Computed properties of BaZn2Al (R3m)

The starting structure is a calculated one from the Alexandria database (agm003168380).

Method
Structure relaxed by r2SCAN in the program VASP. Also run on that structure: the hybrid HSE06 (VASP). Relaxed separately: PBEsol (VASP) and the machine-learned potential MACE-MPA-0.

Computing times, on virtual CPUs of a shared Intel Xeon server
Method | k-points | One run
r2SCAN (VASP) | 9×9×9 | not given
r2SCAN (GPAW) | 9×9×9 | 2.1 min on 8 CPUs
PBEsol (VASP) | 9×9×9 | not given
r2SCAN+D4 (VASP) | 9×9×9 | not given
rMS-RPBEl (VASP) | 9×9×9 | not given
HSE06 (VASP) | 8×8×8 | not given
sX-LDA (VASP) | 8×8×8 | not given
MACE-MPA-0 | n/a | under 1 s on 1 CPU
One run is the wall time to compute the 4-atom cell from scratch, at fixed geometry with those k-points, plus any analysis of its bands, orbitals and charges, which differs between methods. HSE06 (VASP) takes its exact exchange from every second k-point along each axis. sX-LDA (VASP) takes its exact exchange from every second k-point along each axis.

The Fermi velocity is from interpolated bands, which at times puts it 10 to 20% too low. HSE06 tends to make a metal's bands too wide and its moments too large, so a GGA is often nearer to measurement. The density of states is a broadened average over interpolated bands, and can be 20% or more from the value at the Fermi level itself.

Structure
The crystal is trigonal (R3m). Its primitive cell in extended XYZ format, in Å:
4
Lattice="-4.3625 0 0 2.1812 -3.778 0 -2.1812 1.2593 6.1267" pbc="T T T"
Al -4.362 0 3.633
Zn 0 -2.519 2.59
Zn -2.181 -1.259 2.919
Ba 0 -2.519 6.125

Stability
At 0 K, PBEsol finds no imaginary vibration at the zone centre.

Properties
Property | Method and value
Formation energy (eV/atom) | r2SCAN gives −0.213, PBEsol gives −0.168, MACE-MPA-0 gives −0.175
Volume per atom (Å³) | r2SCAN gives 25.24, PBEsol gives 24.38, MACE-MPA-0 gives 25.87
Bulk modulus (GPa) | MACE-MPA-0 gives 41
Density of states at E_F (states/eV per atom) | r2SCAN gives 0.70, HSE06 gives 0.51, PBEsol gives 0.75
Highest phonon at Γ (cm⁻¹) | PBEsol gives 256, MACE-MPA-0 gives 226
Mean Fermi velocity (10⁵ m/s) | r2SCAN gives 4.0, HSE06 gives 5.7, PBEsol gives 3.8

It has no band gap in r2SCAN. It has none in HSE06 or sX-LDA either.